Relaxed structures: Li2SiWO6

The Si and W atoms of Li2SiWO6 were arranged in different patterns on the sites that they share. All patterns used one cell of 20 atoms with 4 of these sites, and the atoms and the lattice relaxed.

Li2SiWO6 (R3), relaxed in r2SCAN:
{"group": "R3", "cell": {"a": 4.894, "c": 13.987}, "sites": [["Li", "3a", 0, 0, 0.2679], ["Li", "3a", 0, 0, 0.989], ["O", "9b", 0.0055, 0.3858, 0.2071], ["O", "9b", 0.0192, 0.7158, 0.3936], ["Si", "3a", 0, 0, 0.4791], ["W", "3a", 0, 0, 0.7849]]}

Li2SiWO6 (R-3), R-3 order with 100% unlike pairs, relaxed in PBEsol:
{"group": "R-3", "cell": {"a": 4.902, "c": 28.232}, "sites": [["Li", "6c", 0, 0, 0.1845], ["Li", "6c", 0, 0, 0.3215], ["O", "18f", 0.0081, 0.382, 0.2145], ["O", "18f", 0.0247, 0.7187, 0.6209], ["Si", "6c", 0, 0, 0.4207], ["W", "6c", 0, 0, 0.0776]]}

Li2SiWO6 (R-3), R-3 order with 0% unlike pairs, relaxed in r2SCAN (doubtful):
{"group": "R-3", "cell": {"a": 4.912, "c": 28.589}, "sites": [["Li", "6c", 0, 0, 0.0894], ["Li", "6c", 0, 0, 0.4558], ["O", "18f", 0.0053, 0.3846, 0.535], ["O", "18f", 0.0128, 0.3107, 0.3704], ["Si", "6c", 0, 0, 0.1718], ["W", "6c", 0, 0, 0.3197]]}

Li2SiWO6 (R-3), R-3 order with 0% unlike pairs, relaxed in PBEsol:
{"group": "R-3", "cell": {"a": 4.913, "c": 28.955}, "sites": [["Li", "6c", 0, 0, 0.0439], ["Li", "6c", 0, 0, 0.4104], ["O", "18f", 0.0063, 0.6217, 0.0346], ["O", "18f", 0.0147, 0.7015, 0.8704], ["Si", "6c", 0, 0, 0.3284], ["W", "6c", 0, 0, 0.1786]]}
